Relaxed structures: MgV2O4

In MgV2O4, one V atom in 8 was replaced by Co, Hf or Pb. All runs used one cell of 28 atoms, in which the atoms and the lattice relaxed.

Co substituting for V in MgV2O4 (I41/amd), 1 in 8, spin-polarized, relaxed in r2SCAN:
{"group": "P2/m", "cell": {"a": 5.911, "b": 5.893, "c": 8.469, "beta": 90.08}, "sites": [["Co", "1c", 0, 0, 0.5], ["Mg", "2m", 0.2484, 0, 0.8757], ["Mg", "2n", 0.2534, 0.5, 0.6241], ["O", "2m", 0.0263, 0, 0.2535], ["O", "2m", 0.4852, 0, 0.26], ["O", "2n", 0.0156, 0.5, 0.2377], ["O", "2n", 0.4744, 0.5, 0.2423], ["O", "4o", 0.253, 0.2694, 0.0109], ["O", "4o", 0.2632, 0.2337, 0.4878], ["V", "1b", 0, 0.5, 0], ["V", "1e", 0.5, 0.5, 0], ["V", "1g", 0.5, 0, 0.5], ["V", "4o", 0.2503, 0.2474, 0.252]]}

Co substituting for V in MgV2O4 (I41/amd), 1 in 8, spin-polarized, relaxed in PBEsol:
{"group": "P2/m", "cell": {"a": 5.882, "b": 5.846, "c": 8.382, "beta": 90.31}, "sites": [["Co", "1c", 0, 0, 0.5], ["Mg", "2m", 0.2498, 0, 0.8763], ["Mg", "2n", 0.2523, 0.5, 0.6256], ["O", "2m", 0.026, 0, 0.2509], ["O", "2m", 0.4829, 0, 0.2586], ["O", "2n", 0.0176, 0.5, 0.2408], ["O", "2n", 0.4765, 0.5, 0.2395], ["O", "4o", 0.2508, 0.2702, 0.0116], ["O", "4o", 0.2625, 0.235, 0.4883], ["V", "1b", 0, 0.5, 0], ["V", "1e", 0.5, 0.5, 0], ["V", "1g", 0.5, 0, 0.5], ["V", "4o", 0.2485, 0.2481, 0.2544]]}

Hf substituting for V in MgV2O4 (I41/amd), 1 in 8, spin-polarized, relaxed in r2SCAN:
{"group": "P2/m", "cell": {"a": 6.006, "b": 5.912, "c": 8.558, "beta": 90.21}, "sites": [["Hf", "1c", 0, 0, 0.5], ["Mg", "2m", 0.2515, 0, 0.8751], ["Mg", "2n", 0.2504, 0.5, 0.6294], ["O", "2m", 0.0227, 0, 0.2568], ["O", "2m", 0.4835, 0, 0.2649], ["O", "2n", 0.0153, 0.5, 0.2354], ["O", "2n", 0.488, 0.5, 0.2393], ["O", "4o", 0.2534, 0.2375, 0.4909], ["O", "4o", 0.2541, 0.2709, 0.0074], ["V", "1b", 0, 0.5, 0], ["V", "1e", 0.5, 0.5, 0], ["V", "1g", 0.5, 0, 0.5], ["V", "4o", 0.2564, 0.2616, 0.2456]]}

Hf substituting for V in MgV2O4 (I41/amd), 1 in 8, spin-polarized, relaxed in PBEsol (doubtful):
{"group": "P2/m", "cell": {"a": 5.948, "b": 5.895, "c": 8.464, "beta": 90.38}, "sites": [["Hf", "1c", 0, 0, 0.5], ["Mg", "2m", 0.252, 0, 0.8747], ["Mg", "2n", 0.2482, 0.5, 0.6256], ["O", "2m", 0.0262, 0, 0.2538], ["O", "2m", 0.476, 0, 0.2571], ["O", "2n", 0.0179, 0.5, 0.2391], ["O", "2n", 0.4911, 0.5, 0.2386], ["O", "4o", 0.251, 0.2709, 0.0058], ["O", "4o", 0.2543, 0.2395, 0.4867], ["V", "1b", 0, 0.5, 0], ["V", "1e", 0.5, 0.5, 0], ["V", "1g", 0.5, 0, 0.5], ["V", "4o", 0.2576, 0.2639, 0.2422]]}

Pb substituting for V in MgV2O4 (I41/amd), 1 in 8, spin-polarized, relaxed in r2SCAN:
{"group": "P2/m", "cell": {"a": 6.074, "b": 5.975, "c": 8.604, "beta": 92.89}, "sites": [["Mg", "2m", 0.2439, 0, 0.8817], ["Mg", "2n", 0.2517, 0.5, 0.6233], ["O", "2m", 0.0584, 0, 0.2228], ["O", "2m", 0.4942, 0, 0.7358], ["O", "2n", 0.0202, 0.5, 0.2417], ["O", "2n", 0.4873, 0.5, 0.2289], ["O", "4o", 0.251, 0.2754, 0.0083], ["O", "4o", 0.2865, 0.2593, 0.4683], ["Pb", "1c", 0, 0, 0.5], ["V", "1b", 0, 0.5, 0], ["V", "1e", 0.5, 0.5, 0], ["V", "1g", 0.5, 0, 0.5], ["V", "4o", 0.2627, 0.2561, 0.2446]]}

Pb substituting for V in MgV2O4 (I41/amd), 1 in 8, spin-polarized, relaxed in PBEsol:
{"group": "P2/m", "cell": {"a": 6.051, "b": 5.844, "c": 8.571, "beta": 93.58}, "sites": [["Mg", "2m", 0.2461, 0, 0.874], ["Mg", "2n", 0.25, 0.5, 0.6183], ["O", "2m", 0.0603, 0, 0.2241], ["O", "2m", 0.4924, 0, 0.2587], ["O", "2n", 0.0164, 0.5, 0.2414], ["O", "2n", 0.4957, 0.5, 0.2318], ["O", "4o", 0.2542, 0.2743, 0.0029], ["O", "4o", 0.2876, 0.257, 0.4647], ["Pb", "1c", 0, 0, 0.5], ["V", "1b", 0, 0.5, 0], ["V", "1e", 0.5, 0.5, 0], ["V", "1g", 0.5, 0, 0.5], ["V", "4o", 0.2616, 0.2668, 0.2361]]}
